PtAuIn3 (P2/m)

This crystal was derived from Pt2In3 (P-3m1) by making a 1 + 1 superlattice of Pt and Au (11-20) planes.

r2SCAN: meta-GGA DFT (VASP), gave the structure
HSE06: hybrid DFT (VASP), at the r2SCAN geometry
PBEsol: plane-wave DFT (VASP), relaxed for itself
PET-MAD-S 1.6: machine-learned potential, relaxed for itself

Computing times, on virtual CPUs of a shared AMD EPYC server
Method | k-points | One run
r2SCAN (VASP) | 7×5×4 | not given
r2SCAN (GPAW) | 7×5×4 | 4.3 min on 8 CPUs
PBEsol (VASP) | 7×5×4 | not given
v2-sregTM (VASP) | 7×5×4 | not given
LAK (VASP) | 7×5×4 | not given
HSE06 (VASP) | 8×6×4 | not given
PET-MAD-S 1.6 | n/a | under 1 s on 1 CPU
One run is the wall time to compute the 10-atom cell from scratch, at fixed geometry with those k-points, plus any analysis of its bands, orbitals and charges, which differs between methods. HSE06 (VASP) takes its exact exchange from every second k-point along each axis.

HSE06 tends to make a metal's bands too wide and its moments too large, so a GGA is often nearer to measurement. The density of states is a broadened average over interpolated bands, and can be 20% or more from the value at the Fermi level itself.

Formation energy (eV/atom): r2SCAN gives −0.385, PBEsol gives −0.312, PET-MAD-S 1.6 gives −0.399
Volume per atom (Å³): r2SCAN gives 21.30, PBEsol gives 20.89, PET-MAD-S 1.6 gives 21.31
Bulk modulus (GPa): PET-MAD-S 1.6 gives 76
Density of states within 0.4 eV of E_F (states/eV per atom): r2SCAN gives 0.30, HSE06 gives 0.24, PBEsol gives 0.31

It has no band gap in r2SCAN. It has none in HSE06 either.

At 0 K, PET-MAD-S 1.6 finds no imaginary vibration in a supercell of 80 atoms.

The crystal is monoclinic (P2/m). Its primitive cell in POSCAR format:
PtAuIn3
1.0
0 0 4.5309
5.7495 -0.1529 0
-0.2163 8.1837 0
In Au Pt
6 2 2
Direct
0 0 0
0.5 0 0.5
0 0.3264 0.6687
0.5 0.3503 0.1491
0 0.6736 0.3313
0.5 0.6497 0.8509
0 0.8009 0.6733
0 0.1991 0.3267
0.5 0.8324 0.177
0.5 0.1676 0.823